Crystal record: HgBe7S6Te2 (P3m1)

HgBe7S6Te2 was derived from HgZn7S6Te2 (P3m1; itself made from ZnS by substitution) by replacing Zn by Be.

Method
VASP relaxed the cell in PBEsol, with PBE PAW potentials (Be, S, Te, Hg), a 500 eV cutoff, Gaussian smearing of 0.1 eV. A copy was also relaxed with the machine-learned potential SevenNet-0.

Computing times, on virtual CPUs of a shared server
Method | k-points | One run
PBEsol (VASP) | 9×9×1 | 2.5 min on 1 CPU
SevenNet-0 | n/a | under 1 s on 1 CPU
One run is the wall time to compute the 16-atom cell from scratch, at fixed geometry with those k-points, plus any analysis of its bands, orbitals and charges, which differs between methods.

Spin-orbit coupling is left out of the properties listed below, though the crystal holds Hg and Te. The formation energy's elemental references include the S8 molecule.

Structure
The crystal is trigonal, P3m1 (No. 156), with a = 3.635 Å, c = 24.209 Å. Its sites are S 1a (0, 0, 0.3508), 1a (0, 0, 0.0991), 1c (2/3, 1/3, 0.9413), 1b (1/3, 2/3, 0.7166), 1a (0, 0, 0.8294), 1a (0, 0, 0.6030); Be 1c (2/3, 1/3, 0.3763), 1b (1/3, 2/3, 0.1236), 1a (0, 0, 0.2655), 1c (2/3, 1/3, 0.8555), 1b (1/3, 2/3, 0.6299), 1a (0, 0, 0.7432), 1a (0, 0, 0.5178); Te 1c (2/3, 1/3, 0.4766), 1b (1/3, 2/3, 0.2242); Hg 1a (0, 0, 0.9969).

Properties
Property | PBEsol | SevenNet-0
Band gap (eV) | 0.68 | n/a
Formation energy (eV/atom) | −0.674 | −0.652
Volume per atom (Å³) | 17.31 | 17.74
Bulk modulus (GPa) | n/a | 64
Harmonic-mean hole mass (m_e) | 0.34 | n/a

In PBEsol the gap is direct; the valence edge is mainly Te p; the conduction edge is mainly S p, Hg s and S s.

Stability
At 0 K, SevenNet-0 finds no imaginary vibration in a supercell of 64 atoms.